Relaxed structures: GeSi5

In GeSi5, one Ge atom in 8 was replaced by Al or As. All runs used one cell of 48 atoms, in which the atoms and the lattice relaxed.

Al substituting for Ge in GeSi5 (P-3m1), 1 in 8, spin-polarized, relaxed in PBE (GPAW):
{"group": "P3m1", "cell": {"a": 7.814, "c": 19.135}, "sites": [["Al", "1a", 0, 0, 0.645], ["Ge", "1b", "1/3", "2/3", 0.3526], ["Ge", "3d", 0.0021, 0.5011, 0.6476], ["Ge", "3d", 0.3352, 0.1676, 0.3519], ["Si", "1a", 0, 0, 0.0203], ["Si", "1a", 0, 0, 0.1445], ["Si", "1a", 0, 0, 0.5175], ["Si", "1b", "1/3", "2/3", 0.4801], ["Si", "1b", "1/3", "2/3", 0.8578], ["Si", "1b", "1/3", "2/3", 0.9811], ["Si", "1c", "2/3", "1/3", 0.1843], ["Si", "1c", "2/3", "1/3", 0.3074], ["Si", "1c", "2/3", "1/3", 0.691], ["Si", "1c", "2/3", "1/3", 0.8149], ["Si", "3d", 0.0001, 0.5, 0.1446], ["Si", "3d", 0.1665, 0.3331, 0.6926], ["Si", "3d", 0.1666, 0.3332, 0.3088], ["Si", "3d", 0.1667, 0.3334, 0.1851], ["Si", "3d", 0.1678, 0.3355, 0.8157], ["Si", "3d", 0.3331, 0.1665, 0.4789], ["Si", "3d", 0.3332, 0.1666, 0.8557], ["Si", "3d", 0.3335, 0.1668, 0.9798], ["Si", "3d", 0.5001, 0.0003, 0.0207], ["Si", "3d", 0.5003, 0.0005, 0.5199]]}

As substituting for Ge in GeSi5 (P-3m1), 1 in 8, relaxed in PBE (GPAW):
{"group": "P3m1", "cell": {"a": 7.818, "c": 19.025}, "sites": [["As", "1a", 0, 0, 0.6483], ["Ge", "1b", "1/3", "2/3", 0.3521], ["Ge", "3d", 0.3322, 0.1661, 0.3525], ["Ge", "3d", 0.5017, 0.0034, 0.6464], ["Si", "1a", 0, 0, 0.0201], ["Si", "1a", 0, 0, 0.1445], ["Si", "1a", 0, 0, 0.5188], ["Si", "1b", "1/3", "2/3", 0.4796], ["Si", "1b", "1/3", "2/3", 0.8545], ["Si", "1b", "1/3", "2/3", 0.9796], ["Si", "1c", "2/3", "1/3", 0.185], ["Si", "1c", "2/3", "1/3", 0.3096], ["Si", "1c", "2/3", "1/3", 0.6924], ["Si", "1c", "2/3", "1/3", 0.8161], ["Si", "3d", 0.0002, 0.5001, 0.1444], ["Si", "3d", 0.0004, 0.5002, 0.0198], ["Si", "3d", 0.0008, 0.5004, 0.5193], ["Si", "3d", 0.1658, 0.3317, 0.8159], ["Si", "3d", 0.1666, 0.3332, 0.1845], ["Si", "3d", 0.1667, 0.3334, 0.3086], ["Si", "3d", 0.1698, 0.3395, 0.692], ["Si", "3d", 0.3333, 0.1667, 0.9802], ["Si", "3d", 0.3341, 0.1671, 0.8558], ["Si", "3d", 0.3346, 0.1673, 0.4803]]}
